Relaxed structures: NbWTe4

Biaxial strain was applied to a sheet of NbWTe4 in its plane. Positive strain is tensile. Only the atoms relaxed in the strained cells.

A sheet of NbWTe4, relaxed in PBE:
6
Lattice="6.2464 0 0 0 3.6042 0 0 0 16.7557" pbc="T T F"
Te 4.184 0 6.459
Te 1.022 1.802 6.608
W 6.136 0 8.376
Nb 3.231 1.802 8.376
Te 1.022 1.802 10.144
Te 4.184 0 10.293

A sheet of NbWTe4, +1% biaxial strain in its plane, relaxed in PBE:
6
Lattice="6.3102 0 0 0 3.6402 0 0 0 16.7557" pbc="T T F"
Te 4.228 0 6.479
Te 1.031 1.82 6.62
W 6.203 0 8.376
Nb 3.261 1.82 8.376
Te 1.031 1.82 10.132
Te 4.228 0 10.273

A sheet of NbWTe4, +1% biaxial strain in its plane, relaxed in r2SCAN:
6
Lattice="6.3343 0 0 0 3.6584 0 0 0 16.7557" pbc="T T F"
Te 4.245 0 6.506
Te 1.032 1.829 6.644
W 6.227 0 8.376
Nb 3.276 1.829 8.376
Te 1.032 1.829 10.108
Te 4.245 0 10.246

A sheet of NbWTe4, +2% biaxial strain in its plane, relaxed in PBE:
6
Lattice="6.3727 0 0 0 3.6762 0 0 0 16.7557" pbc="T T F"
Te 4.271 0 6.499
Te 1.039 1.838 6.632
W 6.271 0 8.376
Nb 3.288 1.838 8.376
Te 1.039 1.838 10.121
Te 4.271 0 10.253

A sheet of NbWTe4, +2% biaxial strain in its plane, relaxed in r2SCAN:
6
Lattice="6.397 0 0 0 3.6946 0 0 0 16.7557" pbc="T T F"
Te 4.289 0 6.527
Te 1.04 1.847 6.653
W 6.298 0 8.376
Nb 3.301 1.847 8.376
Te 1.04 1.847 10.099
Te 4.289 0 10.225

A sheet of NbWTe4, +3% biaxial strain in its plane, relaxed in PBE:
6
Lattice="6.4352 0 0 0 3.7123 0 0 0 16.7557" pbc="T T F"
Te 4.315 0 6.521
Te 1.047 1.856 6.64
W 6.342 0 8.376
Nb 3.312 1.856 8.376
Te 1.047 1.856 10.112
Te 4.315 0 10.231

A sheet of NbWTe4, +3% biaxial strain in its plane, relaxed in r2SCAN:
6
Lattice="6.4597 0 0 0 3.7308 0 0 0 16.7557" pbc="T T F"
Te 4.334 0 6.548
Te 1.047 1.865 6.66
W 6.372 0 8.376
Nb 3.322 1.865 8.376
Te 1.047 1.865 10.092
Te 4.334 0 10.204
